Monoclinic Ga8N4P2SbAs from first principles

This crystal was modelled from In4N2PAs (R3m; itself made from InP by substitution) by replacing 50% of the As by Sb in an ordered pattern, then replacing In by Ga.

Method
The geometry is from r2SCAN (500 eV cutoff) under symmetry constraints. Values from the hybrid HSE06 and PBEsol follow a separate relaxation.

Computing times, on virtual CPUs of a shared Intel Xeon server
Method | k-points | One run
r2SCAN | 8×5×8 | 2.9 min on 4 CPUs
PBEsol | 8×5×8 | 3.4 min on 2 CPUs
HSEsol | 8×5×8 | 3.6 min on 16 CPUs
HSE06 | 8×5×8 | 3.7 min on 16 CPUs
One run is the wall time to compute the 16-atom cell from scratch, at fixed geometry with those k-points, plus any analysis of its bands, orbitals and charges, which differs between methods.

The formation energy's elemental references include orthorhombic P. HSE06 tends to make a metal's bands too wide and its moments too large, so a GGA is often nearer to measurement. The density of states is a broadened average over interpolated bands, and can be 20% or more from the value at the Fermi level itself.

Structure
data_Ga8N4P2SbAs
_symmetry_space_group_name_H-M 'Cm'
_symmetry_Int_Tables_number 8
_cell_length_a 24.148
_cell_length_b 3.561
_cell_length_c 6.244
_cell_angle_alpha 90
_cell_angle_beta 95.06
_cell_angle_gamma 90
loop_
_atom_site_label
_atom_site_fract_x
_atom_site_fract_y
_atom_site_fract_z
N1 0.8976 0 0.9682
N2 0.4001 0 0.4653
N3 0.2945 0 0.1013
N4 0.796 0 0.5966
P1 0.5173 0 0.8401
P2 0.0207 0 0.3362
Sb1 0.1675 0 0.7223
As1 0.666 0 0.2215
Ga1 0.9782 0 0.9956
Ga2 0.4811 0 0.4908
Ga3 0.3758 0 0.1274
Ga4 0.8771 0 0.6221
Ga5 0.2768 0 0.759
Ga6 0.7724 0 0.2565
Ga7 0.6123 0 0.8899
Ga8 0.1168 0 0.3571

Properties
Property | Method and value
Formation energy (eV/atom) | r2SCAN gives −0.151, HSE06 gives −0.089, PBEsol gives −0.100
Volume per atom (Å³) | r2SCAN gives 16.71, HSE06 gives 16.72, PBEsol gives 16.59
Density of states within 0.4 eV of E_F (states/eV per atom) | r2SCAN gives 0.10, HSE06 gives 0.08, PBEsol gives 0.15

It has no band gap in r2SCAN. It has none in HSEsol or HSE06 either.

Stability
At 0 K, the machine-learned potential PET-OMat-S finds almost no stiffness against one strain.